HfPt6Al (P4/mmm)

This crystal was built from HfPt6Ga (P4/mmm) by replacing Ga by Al.

We optimised the atoms and lattice with plane-wave r2SCAN in our DFT code, keeping the symmetry. For comparison we relaxed it with the hybrid HSE06 (our DFT code), PBEsol (our DFT code) and the machine-learned potential PET-MAD-S 1.6.

Computing times, on virtual CPUs of a shared AMD EPYC server
Method | k-points | One run
r2SCAN (our DFT code) | 9×9×5 | 45 s on 1 CPU
r2SCAN (VASP) | 9×9×5 | not given
PBEsol (our DFT code) | 9×9×5 | 27 s on 1 CPU
TPSS (VASP) | 9×9×5 | not given
OFR2 (VASP) | 9×9×5 | not given
HSEsol (our DFT code) | 7×7×4 | 51 s on 4 CPUs
HSE06 (our DFT code) | 7×7×4 | 51 s on 4 CPUs
PET-MAD-S 1.6 | n/a | under 1 s on 1 CPU
One run is the wall time to compute the 8-atom cell from scratch, at fixed geometry with those k-points, plus any analysis of its bands, orbitals and charges, which differs between methods.

HSE06 tends to make a metal's bands too wide and its moments too large, so a GGA is often nearer to measurement. The density of states is a broadened average over interpolated bands, and can be 20% or more from the value at the Fermi level itself.

Tetragonal, P4/mmm (No. 123), with a = 3.962 Å, c = 7.856 Å
Al 1b (0, 0, 1/2)
Hf 1a (0, 0, 0)
Pt 1c (1/2, 1/2, 0), 1d (1/2, 1/2, 1/2), 4i (0, 1/2, 0.255)

Property | r2SCAN | HSE06 | PBEsol | PET-MAD-S 1.6
Formation energy (eV/atom) | −0.950 | −1.064 | −0.916 | −0.952
Volume per atom (Å³) | 15.41 | 15.35 | 15.20 | 15.42
Bulk modulus (GPa) | 247 | 247 | 253 | 197
Density of states at E_F (states/eV per atom) | 0.47 | 0.40 | 0.50 | n/a
Shear modulus (GPa) | 99 | 97 | 104 | 87
Debye temperature from elasticity (K) | 309 | 307 | 317 | 290
Highest phonon at Γ (cm⁻¹) | n/a | 230 | 241 | 228

It has no band gap in r2SCAN, and the states at the Fermi level are mainly Pt d. It has none in HSEsol or HSE06 either.

At 0 K, PBEsol finds no imaginary vibration at the zone centre.